Relaxed structures: TiS2

In TiS2, one Ti atom in 16 was replaced by Hf or Ta. All runs used one cell of 48 atoms, in which the atoms and the lattice relaxed.

TiS2 (Fd-3m), relaxed in r2SCAN+D3(BJ)-ATM+SOC:
{"group": "Fd-3m", "origin": 2, "cell": {"a": 9.743}, "sites": [["S", "32e", 0.0016, 0.0016, 0.7484], ["Ti", "16d", 0, 0, 0.5]]}

Hf substituting for Ti in TiS2 (Fd-3m), 1 in 16, relaxed in r2SCAN:
{"group": "R-3m", "cell": {"a": 13.885, "c": 17.162}, "sites": [["Hf", "3b", 0, 0, 0.5], ["S", "6c", 0, 0, 0.2513], ["S", "18h", 0.0007, 0.5004, 0.2542], ["S", "18h", 0.0834, 0.1669, 0.411], ["S", "18h", 0.0852, 0.1704, 0.9178], ["S", "36i", 0.0041, 0.2529, 0.7498], ["Ti", "9d", 0, 0.5, 0.5], ["Ti", "18f", 0, 0.2495, 0], ["Ti", "18h", 0.0836, 0.1672, 0.6694]]}

Hf substituting for Ti in TiS2 (Fd-3m), 1 in 16, relaxed in PBEsol:
{"group": "R-3m", "cell": {"a": 13.622, "c": 16.829}, "sites": [["Hf", "3b", 0, 0, 0.5], ["S", "6c", 0, 0, 0.2486], ["S", "18h", 0.0008, 0.5004, 0.2517], ["S", "18h", 0.0835, 0.1669, 0.9169], ["S", "18h", 0.0853, 0.1706, 0.4116], ["S", "36i", 0.0006, 0.2513, 0.7507], ["Ti", "9d", 0, 0.5, 0.5], ["Ti", "18f", 0, 0.2494, 0], ["Ti", "18h", 0.0837, 0.1674, 0.6696]]}

Hf substituting for Ti in TiS2 (Fd-3m), 1 in 16, relaxed in r2SCAN+D3(BJ)-ATM+SOC:
{"group": "R-3m", "cell": {"a": 13.792, "c": 17.032}, "sites": [["Hf", "3b", 0, 0, 0.5], ["S", "6c", 0, 0, 0.2502], ["S", "18h", 0.0007, 0.5003, 0.2531], ["S", "18h", 0.0841, 0.1682, 0.4114], ["S", "18h", 0.0845, 0.169, 0.9175], ["S", "36i", 0.0028, 0.2523, 0.7501], ["Ti", "9d", 0, 0.5, 0.5], ["Ti", "18f", 0, 0.2494, 0], ["Ti", "18h", 0.0836, 0.1673, 0.6694]]}

Ta substituting for Ti in TiS2 (Fd-3m), 1 in 16, relaxed in r2SCAN:
{"group": "R-3m", "cell": {"a": 13.891, "c": 17.015}, "sites": [["S", "6c", 0, 0, 0.2532], ["S", "18h", 0.0001, 0.5, 0.2531], ["S", "18h", 0.0822, 0.1643, 0.4157], ["S", "18h", 0.0851, 0.1701, 0.9174], ["S", "36i", 0.0037, 0.252, 0.7491], ["Ta", "3b", 0, 0, 0.5], ["Ti", "9d", 0, 0.5, 0.5], ["Ti", "18f", 0, 0.2488, 0], ["Ti", "18h", 0.0845, 0.1689, 0.6687]]}

Ta substituting for Ti in TiS2 (Fd-3m), 1 in 16, relaxed in PBEsol:
{"group": "R-3m", "cell": {"a": 13.608, "c": 16.67}, "sites": [["S", "6c", 0, 0, 0.2499], ["S", "18h", 0.0002, 0.5001, 0.2502], ["S", "18h", 0.0832, 0.1663, 0.9165], ["S", "18h", 0.0844, 0.1688, 0.4161], ["S", "36i", 0.0003, 0.2504, 0.2498], ["Ta", "3b", 0, 0, 0.5], ["Ti", "9d", 0, 0.5, 0.5], ["Ti", "18f", 0, 0.2491, 0], ["Ti", "18h", 0.0842, 0.1684, 0.6685]]}

Ta substituting for Ti in TiS2 (Fd-3m), 1 in 16, relaxed in r2SCAN+D3(BJ)-ATM+SOC:
{"group": "R-3m", "cell": {"a": 13.795, "c": 16.897}, "sites": [["S", "6c", 0, 0, 0.252], ["S", "18h", 0.0001, 0.5, 0.2521], ["S", "18h", 0.0828, 0.1657, 0.4159], ["S", "18h", 0.0844, 0.1687, 0.917], ["S", "36i", 0.0023, 0.2514, 0.7495], ["Ta", "3b", 0, 0, 0.5], ["Ti", "9d", 0, 0.5, 0.5], ["Ti", "18f", 0, 0.2488, 0], ["Ti", "18h", 0.0844, 0.1688, 0.6687]]}
